Trigonal V2Ti2S7Se from first principles

V2Ti2S7Se was derived from V2Sn2S7Se (P3m1; itself made from SnS2 by substitution) by replacing Sn by Ti.

The geometry is from PBE+D3(BJ) (420 eV cutoff) under symmetry constraints.

Computing times, on virtual CPUs of a shared Intel Xeon (Granite Rapids) server
Method | k-points | One run
PBE+D3(BJ) | 11×11×2 | 1.7 min on 4 CPUs
One run is the wall time to compute the 12-atom cell from scratch, at fixed geometry with those k-points, plus any analysis of its bands, orbitals and charges, which differs between methods.

The density of states is a broadened average over interpolated bands, and can be 20% or more from the value at the Fermi level itself. The formation energy's elemental references include the S8 molecule. Bulk V2Ti2S7Se was computed with parallel spins. At its relaxed geometry under PBE+D3(BJ), the lower of two antiparallel starts ends within 15 meV per magnetic atom, so the true order is left open.

Property | PBE+D3(BJ)
Formation energy (eV/atom) | −1.163
Spin moment per atom (μB) | 0.11
Volume per atom (Å³) | 17.35
Density of states within 0.4 eV of E_F (states/eV per atom) | 0.44

It has no band gap in PBE+D3(BJ), and the states at the Fermi level are mainly V d and S p.

The crystal is trigonal (P3m1). Its primitive cell in extended XYZ format, in Å:
12
Lattice="1.6402 0 2.841 1.6402 0 -2.841 0 22.3401 0" pbc="T T T"
S 1.64 1.501 0.947
S 0 4.132 0
S 1.64 7.055 0.947
S 0 9.716 0
S 1.64 12.639 0.947
S 0 15.278 0
S 1.64 18.108 0.947
V 1.64 0.127 -0.947
V 1.64 16.692 -0.947
Se 0 20.849 0
Ti 1.64 5.598 -0.947
Ti 1.64 11.176 -0.947